Relaxed structures: Pt4GeSi3

In Pt4GeSi3, every Pt atom was replaced by Ni or Pd. Each began in the structure of Pt4GeSi3, and the atoms and the lattice relaxed within its symmetry.

Pt4GeSi3 (P21/m), relaxed in PBEsol (VASP):
{"group": "P2_1/m", "cell": {"a": 8.195, "b": 3.619, "c": 8.228, "beta": 93.4}, "sites": [["Ge", "2e", 0.1362, 0.25, 0.5459], ["Pt", "2e", 0.1528, 0.25, 0.8507], ["Pt", "2e", 0.1587, 0.75, 0.3332], ["Pt", "2e", 0.3456, 0.25, 0.1471], ["Pt", "2e", 0.3545, 0.75, 0.6569], ["Si", "2e", 0.0476, 0.25, 0.1318], ["Si", "2e", 0.3701, 0.75, 0.9523], ["Si", "2e", 0.4506, 0.75, 0.3687]]}

Pt4GeSi3 (P21/m), relaxed in TPSS (VASP):
{"group": "P2_1/m", "cell": {"a": 8.255, "b": 3.615, "c": 8.293, "beta": 93.42}, "sites": [["Ge", "2e", 0.1353, 0.25, 0.546], ["Pt", "2e", 0.1534, 0.25, 0.8513], ["Pt", "2e", 0.1589, 0.75, 0.3312], ["Pt", "2e", 0.3462, 0.25, 0.1471], ["Pt", "2e", 0.3545, 0.75, 0.657], ["Si", "2e", 0.0479, 0.25, 0.1304], ["Si", "2e", 0.3715, 0.75, 0.9522], ["Si", "2e", 0.4502, 0.75, 0.37]]}

Pt4GeSi3 (P21/m), relaxed in PBE (SIESTA):
{"group": "P2_1/m", "cell": {"a": 8.34, "b": 3.65, "c": 8.378, "beta": 93.35}, "sites": [["Ge", "2e", 0.1371, 0.25, 0.5467], ["Pt", "2e", 0.1521, 0.25, 0.8518], ["Pt", "2e", 0.1592, 0.75, 0.3314], ["Pt", "2e", 0.346, 0.25, 0.1454], ["Pt", "2e", 0.357, 0.75, 0.6573], ["Si", "2e", 0.0486, 0.25, 0.1321], ["Si", "2e", 0.3696, 0.75, 0.9514], ["Si", "2e", 0.4492, 0.75, 0.3682]]}

Ni4GeSi3 (P21/m), relaxed in TPSS (VASP):
{"group": "P2_1/m", "cell": {"a": 7.61, "b": 3.373, "c": 7.627, "beta": 94.4}, "sites": [["Ge", "2e", 0.1402, 0.25, 0.5464], ["Ni", "2e", 0.1531, 0.75, 0.3271], ["Ni", "2e", 0.1636, 0.25, 0.8539], ["Ni", "2e", 0.3472, 0.25, 0.1595], ["Ni", "2e", 0.3477, 0.75, 0.6568], ["Si", "2e", 0.045, 0.25, 0.1293], ["Si", "2e", 0.37, 0.75, 0.9558], ["Si", "2e", 0.4504, 0.75, 0.3677]]}

Ni4GeSi3 (P21/m), relaxed in PBE (SIESTA):
{"group": "P2_1/m", "cell": {"a": 7.709, "b": 3.392, "c": 7.737, "beta": 94.49}, "sites": [["Ge", "2e", 0.1407, 0.25, 0.5474], ["Ni", "2e", 0.153, 0.75, 0.3274], ["Ni", "2e", 0.1618, 0.25, 0.8544], ["Ni", "2e", 0.3476, 0.25, 0.1576], ["Ni", "2e", 0.3503, 0.75, 0.6569], ["Si", "2e", 0.0465, 0.25, 0.1296], ["Si", "2e", 0.3696, 0.75, 0.9543], ["Si", "2e", 0.4487, 0.75, 0.3675]]}

Pd4GeSi3 (P21/m), relaxed in TPSS (VASP):
{"group": "P2_1/m", "cell": {"a": 8.459, "b": 3.378, "c": 8.465, "beta": 95.41}, "sites": [["Ge", "2e", 0.1278, 0.25, 0.5534], ["Pd", "2e", 0.1554, 0.75, 0.3299], ["Pd", "2e", 0.1591, 0.25, 0.853], ["Pd", "2e", 0.3482, 0.25, 0.1547], ["Pd", "2e", 0.3506, 0.75, 0.6559], ["Si", "2e", 0.0538, 0.25, 0.1217], ["Si", "2e", 0.379, 0.75, 0.947], ["Si", "2e", 0.4436, 0.75, 0.3773]]}

Pd4GeSi3 (P21/m), relaxed in PBE (SIESTA):
{"group": "P2_1/m", "cell": {"a": 8.574, "b": 3.409, "c": 8.58, "beta": 95.37}, "sites": [["Ge", "2e", 0.1284, 0.25, 0.5542], ["Pd", "2e", 0.156, 0.75, 0.3301], ["Pd", "2e", 0.1577, 0.25, 0.8532], ["Pd", "2e", 0.3481, 0.25, 0.153], ["Pd", "2e", 0.3528, 0.75, 0.6559], ["Si", "2e", 0.0547, 0.25, 0.1226], ["Si", "2e", 0.3779, 0.75, 0.946], ["Si", "2e", 0.4426, 0.75, 0.376]]}

Ni4GeSi3 (P21/m), held on the lattice of Pt4GeSi3, relaxed in PBEsol (VASP):
{"group": "P2_1/m", "cell": {"a": 8.195, "b": 3.619, "c": 8.228, "beta": 93.4}, "sites": [["Ge", "2e", 0.1466, 0.25, 0.5552], ["Ni", "2e", 0.1495, 0.25, 0.8569], ["Ni", "2e", 0.1551, 0.75, 0.3338], ["Ni", "2e", 0.3466, 0.25, 0.1452], ["Ni", "2e", 0.3652, 0.75, 0.658], ["Si", "2e", 0.0544, 0.25, 0.1336], ["Si", "2e", 0.3665, 0.75, 0.9477], ["Si", "2e", 0.4419, 0.75, 0.3603]]}

Ni4GeSi3 (P21/m), held on the lattice of Pt4GeSi3, relaxed in TPSS (VASP):
{"group": "P2_1/m", "cell": {"a": 8.255, "b": 3.615, "c": 8.293, "beta": 93.43}, "sites": [["Ge", "2e", 0.1468, 0.25, 0.5546], ["Ni", "2e", 0.1506, 0.25, 0.8573], ["Ni", "2e", 0.1559, 0.75, 0.33], ["Ni", "2e", 0.3458, 0.25, 0.1458], ["Ni", "2e", 0.366, 0.75, 0.6597], ["Si", "2e", 0.0537, 0.25, 0.1318], ["Si", "2e", 0.3686, 0.75, 0.9486], ["Si", "2e", 0.4416, 0.75, 0.3609]]}

Ni4GeSi3 (P21/m), held on the lattice of Pt4GeSi3, relaxed in PBE (SIESTA):
{"group": "P2_1/m", "cell": {"a": 8.341, "b": 3.65, "c": 8.379, "beta": 93.36}, "sites": [["Ge", "2e", 0.1486, 0.25, 0.5557], ["Ni", "2e", 0.1494, 0.25, 0.8585], ["Ni", "2e", 0.1558, 0.75, 0.3309], ["Ni", "2e", 0.3466, 0.25, 0.1429], ["Ni", "2e", 0.369, 0.75, 0.6593], ["Si", "2e", 0.0556, 0.25, 0.1342], ["Si", "2e", 0.3652, 0.75, 0.9462], ["Si", "2e", 0.4398, 0.75, 0.3577]]}
